Relaxed structures: CaBi2O4

In CaBi2O4, one Bi atom in 8 was replaced by Mg, Zr or Sb. All runs used one cell of 28 atoms, in which the atoms and the lattice relaxed.

CaBi2O4 (C2/m), relaxed in r2SCAN:
{"group": "C2/m", "cell": {"a": 11.241, "b": 3.519, "c": 6.652, "beta": 112.83}, "sites": [["Bi", "4i", 0.2131, 0, 0.7293], ["Ca", "2a", 0, 0, 0], ["O", "4i", 0.132, 0.5, 0.9566], ["O", "4i", 0.1832, 0, 0.3236]]}

CaBi2O4 (C2/m), relaxed in r2SCAN+rVV10:
{"group": "C2/m", "cell": {"a": 11.121, "b": 3.509, "c": 6.599, "beta": 113.28}, "sites": [["Bi", "4i", 0.2093, 0, 0.726], ["Ca", "2a", 0, 0, 0], ["O", "4i", 0.1323, 0.5, 0.9552], ["O", "4i", 0.1849, 0, 0.325]]}

Mg substituting for Bi in CaBi2O4 (C2/m), 1 in 8, spin-polarized, relaxed in r2SCAN:
28
Lattice="0 7.011 0 2.3519 3.5055 -6.0076 -11.2312 0 -0.0185" pbc="T T T"
Ca -3.276 5.258 -5.956
Ca -3.276 8.764 -5.956
Ca 2.278 3.505 -5.921
O 0.74 5.344 -5.753
O 0.74 8.678 -5.753
O -4.909 7.011 -5.711
O -4.923 3.505 -5.633
Bi -6.364 5.286 -4.455
Bi -6.364 8.736 -4.455
Bi -0.613 7.011 -4.432
Bi -0.707 3.505 -4.331
O -7.728 7.011 -4.129
O -1.984 5.256 -4.039
O -1.984 8.766 -4.039
O -7.675 3.505 -3.896
O -6.815 1.671 -1.965
O -1.322 3.505 -2.012
O -6.815 5.34 -1.965
O -1.303 7.011 -1.889
Mg -7.602 3.505 -1.757
Bi -2.625 1.736 -1.646
Bi -2.625 5.275 -1.646
Bi -8.169 7.011 -1.632
O -9.677 1.664 -0.351
O -9.677 5.347 -0.351
O -4.06 3.505 -0.262
Ca 0.059 3.505 -0.174
O -4.05 7.011 -0.245

Mg substituting for Bi in CaBi2O4 (C2/m), 1 in 8, spin-polarized, relaxed in PBEsol:
28
Lattice="0 6.9675 0 2.2904 3.4837 -5.9605 -11.216 0 -0.1273" pbc="T T T"
Ca -3.335 5.228 -5.976
Ca -3.335 8.706 -5.976
Ca 2.24 3.484 -5.89
O 0.699 5.292 -5.693
O -4.96 6.967 -5.692
O 0.699 8.643 -5.693
O -4.963 3.484 -5.635
Bi -6.416 5.249 -4.488
Bi -6.416 8.686 -4.488
Bi -0.754 3.484 -4.354
Bi -0.68 6.967 -4.418
O -7.804 6.967 -4.174
O -2.072 5.222 -4.053
O -2.072 8.713 -4.053
O -7.762 3.484 -3.953
O -6.794 1.679 -2.026
O -1.277 3.484 -2.01
O -6.794 5.288 -2.026
O -1.257 6.967 -1.912
Mg -7.662 3.484 -1.782
Bi -2.615 1.728 -1.652
Bi -2.615 5.239 -1.652
Bi -8.172 6.967 -1.694
O -9.646 1.672 -0.474
O -9.646 5.296 -0.474
Ca -11.151 3.484 -0.29
O -4.053 3.484 -0.334
O -4.051 6.967 -0.329

Mg substituting for Bi in CaBi2O4 (C2/m), 1 in 8, spin-polarized, relaxed in r2SCAN+rVV10:
28
Lattice="0 6.9812 0 2.347 3.4906 -5.9629 -11.1169 0 0.0173" pbc="T T T"
Ca 2.276 3.491 -5.891
Ca -3.223 5.24 -5.892
Ca -3.223 8.723 -5.892
O 0.752 5.314 -5.713
O 0.752 8.648 -5.713
O -4.853 3.491 -5.557
O -4.837 6.981 -5.608
Bi -6.269 5.261 -4.362
Bi -0.556 6.981 -4.374
Bi -6.269 8.701 -4.362
Bi -0.647 3.491 -4.283
O -7.646 6.981 -4.064
O -1.928 5.236 -3.999
O -1.928 8.726 -3.999
O -7.607 3.491 -3.842
O -1.318 3.491 -2
O -6.759 1.669 -1.926
O -6.759 5.312 -1.926
O -1.295 6.981 -1.888
Mg -7.582 3.491 -1.686
Bi -2.624 1.728 -1.644
Bi -2.624 5.253 -1.644
Bi -8.114 6.981 -1.587
O -9.55 1.666 -0.344
O -4.001 3.491 -0.254
O -9.55 5.315 -0.344
Ca 0.064 3.491 -0.187
O -3.993 6.981 -0.238

Zr substituting for Bi in CaBi2O4 (C2/m), 1 in 8, spin-polarized, relaxed in r2SCAN:
28
Lattice="0 7.0316 0 2.4133 3.5158 -6.1223 -11.198 0 0.1073" pbc="T T T"
Ca 2.369 7.032 -6.118
Ca -3.163 5.253 -6.037
Ca -3.163 8.81 -6.037
O 0.875 5.197 -5.905
O 0.875 8.866 -5.905
O -4.766 3.516 -5.802
O -4.705 7.032 -5.618
Bi -0.541 3.516 -4.514
Bi -0.617 7.032 -4.44
O -7.642 3.516 -4.168
O -1.88 5.27 -4.129
O -1.88 8.793 -4.129
Bi -6.297 5.213 -4.04
O -7.545 7.032 -3.992
Bi -6.297 8.85 -4.04
O -1.249 7.032 -2.073
O -1.276 3.516 -1.97
O -6.956 1.888 -1.895
O -6.956 5.144 -1.895
Bi -2.562 1.769 -1.702
Bi -2.562 5.262 -1.702
Bi -8.231 7.032 -1.494
Zr -8.178 3.516 -1.095
O -9.509 2.022 -0.537
O -9.509 5.009 -0.537
O -4.005 3.516 -0.25
O -4.015 7.032 -0.249
Ca 0.011 7.032 -0.166

Zr substituting for Bi in CaBi2O4 (C2/m), 1 in 8, spin-polarized, relaxed in PBEsol:
28
Lattice="0 7.0097 0 2.3586 3.5048 -6.03 -11.178 0 0.0135" pbc="T T T"
Ca -3.203 5.231 -6.005
Ca 2.317 7.01 -6.024
Ca -3.203 8.789 -6.005
O 0.824 5.194 -5.789
O 0.824 8.826 -5.789
O -4.823 3.505 -5.712
O -4.74 7.01 -5.586
Bi -0.597 3.505 -4.454
Bi -0.65 7.01 -4.411
Bi -6.331 5.204 -4.152
Bi -6.331 8.815 -4.152
O -7.705 3.505 -4.146
O -1.954 5.257 -4.103
O -1.954 8.762 -4.103
O -7.624 7.01 -3.991
O -1.242 3.505 -1.968
O -1.223 7.01 -2.048
O -6.942 1.877 -1.918
O -6.942 5.132 -1.918
Bi -2.572 1.764 -1.703
Bi -2.572 5.246 -1.703
Bi -8.211 7.01 -1.562
Zr -8.12 3.505 -1.183
O -9.465 2.019 -0.532
O -9.465 4.99 -0.532
O -4.006 3.505 -0.329
O -4.015 7.01 -0.321
Ca -0.013 7.01 -0.135

Zr substituting for Bi in CaBi2O4 (C2/m), 1 in 8, spin-polarized, relaxed in r2SCAN+rVV10:
28
Lattice="0 7.0068 0 2.3984 3.5034 -6.0572 -11.0818 0 0.1248" pbc="T T T"
Ca -3.126 5.233 -5.951
Ca -3.126 8.781 -5.951
O 0.868 5.181 -5.817
O 0.868 8.832 -5.817
O -4.749 3.503 -5.705
O -4.666 7.007 -5.565
Bi -0.502 3.503 -4.422
Bi -0.572 7.007 -4.363
O -7.563 3.503 -4.053
O -1.847 5.253 -4.06
O -1.847 8.76 -4.06
Bi -6.185 5.197 -4.007
Bi -6.185 8.817 -4.007
O -7.447 7.007 -3.95
O -1.244 7.007 -2.035
O -6.85 1.857 -1.861
O -1.282 3.503 -1.947
O -6.85 5.15 -1.861
Bi -2.57 1.76 -1.679
Bi -2.57 5.247 -1.679
Bi -8.157 7.007 -1.505
Zr -8.09 3.503 -1.141
O -9.421 2.013 -0.562
O -9.421 4.994 -0.562
O -3.96 3.503 -0.235
O -3.97 7.007 -0.227
Ca 0.019 7.007 -0.153
Ca -0.043 3.503 -0.005

Sb substituting for Bi in CaBi2O4 (C2/m), 1 in 8, relaxed in r2SCAN:
28
Lattice="0 7.0359 0 2.4545 3.518 -6.1897 -11.1555 0 0.2003" pbc="T T T"
Ca 2.298 3.518 -5.961
O 0.889 5.444 -5.93
O -4.756 7.036 -5.877
O 0.889 8.628 -5.93
O -4.679 3.518 -5.762
Bi -0.44 7.036 -4.64
Bi -0.663 3.518 -4.405
Bi -6.172 5.299 -4.304
Bi -6.172 8.773 -4.304
O -7.459 7.036 -4.155
O -1.877 5.278 -4.14
O -1.877 8.794 -4.14
O -7.454 3.518 -3.872
O -1.236 3.518 -2.077
O -6.851 1.851 -1.864
O -6.851 5.185 -1.864
O -1.221 7.036 -1.838
Bi -2.527 1.736 -1.659
Bi -2.527 5.3 -1.659
Sb -7.952 3.518 -1.615
Bi -8.334 7.036 -1.284
O -4.003 3.518 -0.242
O -3.988 7.036 -0.222
O -9.588 1.534 -0.026
Ca -10.971 3.518 -0.038
O -9.588 5.502 -0.026
Ca -5.579 1.763 0.087
Ca -5.579 5.273 0.087

Sb substituting for Bi in CaBi2O4 (C2/m), 1 in 8, relaxed in PBEsol:
28
Lattice="0 6.9997 0 2.4038 3.4998 -6.1328 -11.1475 0 0.1103" pbc="T T T"
Ca 2.28 3.5 -5.942
O -4.725 3.5 -5.754
O 0.84 5.387 -5.844
O -4.796 7 -5.844
O 0.84 8.612 -5.844
Bi -0.517 7 -4.579
Bi -0.695 3.5 -4.405
Bi -6.204 5.268 -4.359
Bi -6.204 8.731 -4.359
O -7.52 7 -4.16
O -1.954 5.248 -4.126
O -1.954 8.751 -4.126
O -7.515 3.5 -3.923
O -1.21 3.5 -2.053
O -6.83 1.838 -1.903
O -6.83 5.162 -1.903
O -1.197 7 -1.865
Sb -7.97 3.5 -1.65
Bi -2.532 1.731 -1.648
Bi -2.532 5.269 -1.648
Bi -8.288 7 -1.391
O -4.002 3.5 -0.286
O -3.996 7 -0.283
O -9.583 1.554 -0.143
Ca -10.989 3.5 -0.087
O -9.583 5.446 -0.143
Ca -5.574 1.755 0.043
Ca -5.574 5.245 0.043

Sb substituting for Bi in CaBi2O4 (C2/m), 1 in 8, relaxed in r2SCAN+rVV10:
28
Lattice="0 7.016 0 2.4573 3.508 -6.1343 -11.0462 0 0.2469" pbc="T T T"
Ca 2.305 3.508 -5.911
O 0.9 5.422 -5.858
O 0.9 8.61 -5.858
O -4.699 7.016 -5.79
O -4.613 3.508 -5.678
Bi -0.39 7.016 -4.56
Bi -0.607 3.508 -4.334
Bi -6.054 5.286 -4.228
Bi -6.054 8.746 -4.228
O -1.829 5.266 -4.076
O -7.349 7.016 -4.057
O -1.829 8.766 -4.076
O -7.343 3.508 -3.795
O -1.234 3.508 -2.046
O -6.793 1.837 -1.819
O -6.793 5.179 -1.819
O -1.215 7.016 -1.828
Bi -2.528 1.73 -1.644
Sb -7.895 3.508 -1.592
Bi -2.528 5.286 -1.644
Bi -8.26 7.016 -1.273
O -3.961 3.508 -0.224
O -3.944 7.016 -0.206
O -9.491 1.539 0.007
Ca -10.862 3.508 0.017
O -9.491 5.477 0.007
Ca -5.523 1.758 0.112
Ca -5.523 5.258 0.112
